Relaxed structures: WSeTe

In WSeTe, one Se atom in 8 was replaced by P or Cl. All runs used one cell of 24 atoms, in which the atoms and the lattice relaxed.

P substituting for Se in WSeTe (P63mc), 1 in 8, relaxed in PBE+D3(BJ):
{"group": "P3m1", "cell": {"a": 6.788, "c": 13.007}, "sites": [["P", "1a", 0, 0, 0.6268], ["Se", "1c", "2/3", "1/3", 0.1216], ["Se", "3d", 0.0013, 0.5007, 0.6161], ["Se", "3d", 0.167, 0.334, 0.121], ["Te", "1a", 0, 0, 0.887], ["Te", "1c", "2/3", "1/3", 0.3902], ["Te", "3d", 0.1655, 0.3311, 0.3911], ["Te", "3d", 0.5004, 0.0008, 0.8836], ["W", "1a", 0, 0, 0.2454], ["W", "1c", "2/3", "1/3", 0.739], ["W", "3d", 0.0008, 0.5004, 0.2463], ["W", "3d", 0.1635, 0.327, 0.7385]]}

Cl substituting for Se in WSeTe (P63mc), 1 in 8, relaxed in PBE+D3(BJ):
{"group": "P3m1", "cell": {"a": 6.741, "c": 13.251}, "sites": [["Cl", "1a", 0, 0, 0.629], ["Se", "1c", "2/3", "1/3", 0.1192], ["Se", "3d", 0.1668, 0.3336, 0.119], ["Se", "3d", 0.5006, 0.0011, 0.6188], ["Te", "1a", 0, 0, 0.8861], ["Te", "1c", "2/3", "1/3", 0.3855], ["Te", "3d", 0.0009, 0.5005, 0.8883], ["Te", "3d", 0.1664, 0.3327, 0.3856], ["W", "1a", 0, 0, 0.2422], ["W", "1c", "2/3", "1/3", 0.7435], ["W", "3d", 0.0003, 0.5002, 0.2427], ["W", "3d", 0.1703, 0.3407, 0.7437]]}
